Computed properties of TlIn3SbBi3 (Amm2)

The starting structure is that of InBi (P4/nmm), with 1/4 of the Bi replaced by Sb and 1/4 of the In replaced by Tl in one ordered arrangement.

The DFT code relaxed the cell in PBE, with the DFT code's soft PAW datasets, plane waves to 420 eV, Gaussian smearing of 0.1 eV. A copy was also relaxed with the machine-learned potential MACE-MPA-0 and r2SCAN.

Computing times, on virtual CPUs of a shared Intel Xeon (Granite Rapids) server
Method | k-points | One run
PBE | 8×6×6 | 3.3 min on 2 CPUs
r2SCAN | 8×6×6 | 55 s on 6 CPUs
MACE-MPA-0 | n/a | under 1 s on 1 CPU
One run is the wall time to compute the 8-atom cell from scratch, at fixed geometry with those k-points, plus any analysis of its bands, orbitals and charges, which differs between methods.

The density of states is a broadened average over interpolated bands, and can be 20% or more from the value at the Fermi level itself. The k-mesh alone can make changes of about 3% in the density of states, so its trend here is hardly resolved.

Property | Method and value
Formation energy (eV/atom) | PBE gives 0.025, MACE-MPA-0 gives 0.014, r2SCAN gives 0.017
Density of states within 0.4 eV of E_F (states/eV per atom) | PBE gives 0.42, r2SCAN gives 0.34

At 0 K, PBE finds a vibration that is very soft or unstable. In PBE it is unstable against its elements.

{"space_group": "Amm2 (No. 38)", "abc_angstrom": [4.967, 10.009, 9.954], "angles": [90, 90, 90], "sites": [["In", "2b", 0.5, 0, 0.2624], ["In", "4d", 0, 0.2515, 0.2518], ["Sb", "2a", 0, 0, 0.9528], ["Tl", "2b", 0.5, 0, 0.7366], ["Bi", "2a", 0, 0, 0.4501], ["Bi", "4e", 0.5, 0.2259, 0.0472]]}